Relaxed structures: MgLu4Pd2Zn

Biaxial strain was applied to MgLu4Pd2Zn in the (0001) plane. Positive strain is tensile. Indices refer to the conventional cell of the ordered crystal (R-3m). On the cubic axes of the simpler crystal in which Mg and Zn aren't told apart, (0001) is of the type {111}. The atoms and the rest of the lattice relaxed, so that the only stress is the imposed one.

MgLu4Pd2Zn (R-3m), -1.2% biaxial strain in the (0001) plane, relaxed in PBE (VASP):
{"group": "R-3m", "cell": {"a": 4.897, "c": 24.622}, "sites": [["Lu", "6c", 0, 0, 0.1283], ["Lu", "6c", 0, 0, 0.3799], ["Mg", "3a", 0, 0, 0], ["Pd", "6c", 0, 0, 0.256], ["Zn", "3b", 0, 0, 0.5]]}

MgLu4Pd2Zn (R-3m), +1.2% biaxial strain in the (0001) plane, relaxed in PBE (VASP):
{"group": "R-3m", "cell": {"a": 5.016, "c": 24.112}, "sites": [["Lu", "6c", 0, 0, 0.1297], ["Lu", "6c", 0, 0, 0.3791], ["Mg", "3a", 0, 0, 0], ["Pd", "6c", 0, 0, 0.2558], ["Zn", "3b", 0, 0, 0.5]]}

MgLu4Pd2Zn (R-3m), +2.4% biaxial strain in the (0001) plane, relaxed in PBE (VASP):
{"group": "R-3m", "cell": {"a": 5.076, "c": 23.892}, "sites": [["Lu", "6c", 0, 0, 0.1304], ["Lu", "6c", 0, 0, 0.3786], ["Mg", "3a", 0, 0, 0], ["Pd", "6c", 0, 0, 0.2558], ["Zn", "3b", 0, 0, 0.5]]}

MgLu4Pd2Zn (R-3m), +2.4% biaxial strain in the (0001) plane, other dimensions held, relaxed in PBE (VASP):
{"group": "R-3m", "cell": {"a": 5.076, "c": 24.35}, "sites": [["Lu", "6c", 0, 0, 0.1298], ["Lu", "6c", 0, 0, 0.379], ["Mg", "3a", 0, 0, 0], ["Pd", "6c", 0, 0, 0.2561], ["Zn", "3b", 0, 0, 0.5]]}
